Tetragonal W4Re3 from first principles

The starting structure is that of W (Im-3m), with 3/7 of the W replaced by Re in one ordered arrangement.

Method
Structure relaxed by LDA in the program VASP. Relaxed separately: the machine-learned potential PET-OMat-S and LAK (VASP).

Computing times, on virtual CPUs of a shared server
Method | k-points | One run
LDA (VASP) | 11×11×11 | 3.6 min on 2 CPUs
LAK (VASP) | 11×11×11 | 3.4 min on 6 CPUs
PET-OMat-S | n/a | under 1 s on 1 CPU
One run is the wall time to compute the 7-atom cell from scratch, at fixed geometry with those k-points, plus any analysis of its bands, orbitals and charges, which differs between methods.

The density of states is a broadened average over interpolated bands, and can be 20% or more from the value at the Fermi level itself. The k-mesh alone can make changes of about 3% in the density of states, so its trend here is hardly resolved.

Structure
data_W4Re3
_symmetry_space_group_name_H-M 'I4mm'
_symmetry_Int_Tables_number 107
_cell_length_a 3.114
_cell_length_b 3.114
_cell_length_c 21.839
_cell_angle_alpha 90
_cell_angle_beta 90
_cell_angle_gamma 90
loop_
_atom_site_label
_atom_site_fract_x
_atom_site_fract_y
_atom_site_fract_z
W1 0 0 0.4294
W2 0 0 0.8571
W3 0 0 0.2856
W4 0 0 0.1413
Re1 0 0 0.9987
Re2 0 0 0.7138
Re3 0 0 0.5741

Properties
Property | LDA | PET-OMat-S | LAK
Formation energy (eV/atom) | 0.116 | 0.099 | 0.037
Bulk modulus (GPa) | n/a | 302 | n/a
Density of states within 0.4 eV of E_F (states/eV per atom) | 0.77 | n/a | 0.61

Stability
At 0 K, LDA finds no imaginary vibration at the zone centre. In LDA it is unstable against its elements.